Relaxed structures: HfZr3S2Se6

One point defect at a time was put into HfZr3S2Se6: Se vacancy (site 1 of 6); Se vacancy (site 2 of 6). The perfect cell has 24 atoms. Its lattice was held, and the atoms relaxed.

A neutral Se vacancy (site 1 of 6) in HfZr3S2Se6 (Pm), 24-atom cell, spin-polarized, relaxed in PBE+D3(BJ) (VASP):
23
Lattice="-6.4108 3.7073 -0.001 6.4108 3.7073 0.001 -0.0016 -3.7073 -11.9826" pbc="T T T"
Zr 3.196 1.854 -11.97
Se -1.052 -1.854 -10.376
Se -4.267 0.018 -10.371
Se 2.144 -0.018 -10.37
Se -1.076 1.854 -10.406
Se 1.073 1.854 -7.647
S -2.186 0.031 -7.446
S -2.186 3.676 -7.446
Zr -0.044 0.029 -6.05
Hf -3.116 1.854 -5.971
Hf 3.23 1.854 -6.04
Zr -0.044 3.678 -6.05
Se 2.114 -0.012 -4.465
Se 2.114 3.719 -4.465
Se -1.063 1.854 -4.384
Se 5.346 1.854 -4.438
Se -2.136 3.695 -1.633
Se 4.275 3.72 -1.632
S 1.064 1.854 -1.46
S 1.081 5.561 -1.436
Zr 3.196 1.854 -0.043
Zr -6.385 3.704 -0.043
Zr 0.025 3.71 -0.042

A neutral Se vacancy (site 2 of 6) in HfZr3S2Se6 (Pm), 24-atom cell, spin-polarized, relaxed in PBE+D3(BJ) (VASP):
23
Lattice="-6.4108 3.7073 -0.001 6.4108 3.7073 0.001 -0.0016 -3.7073 -11.9826" pbc="T T T"
Se -1.118 -1.865 -10.386
Se 2.141 0 -10.379
Se -1.118 1.865 -10.386
Se -5.294 1.839 -7.643
Se 1.116 1.869 -7.642
S -2.152 0 -7.433
S -2.146 3.707 -7.424
Zr 0.011 0 -6.058
Hf -3.169 1.853 -6.03
Hf 3.242 1.854 -6.029
Zr -0.001 3.707 -6.026
Se 2.149 0 -4.433
Se -1.049 1.846 -4.415
Se 5.362 1.861 -4.414
Se 2.156 3.707 -4.42
Se 4.267 3.707 -1.664
Se -2.164 3.707 -1.628
S 1.052 1.829 -1.419
S 1.052 5.586 -1.419
Zr 3.188 1.887 -0.051
Zr 3.188 5.528 -0.051
Zr 0.001 3.707 -0.035
Zr 6.351 3.707 -0.046
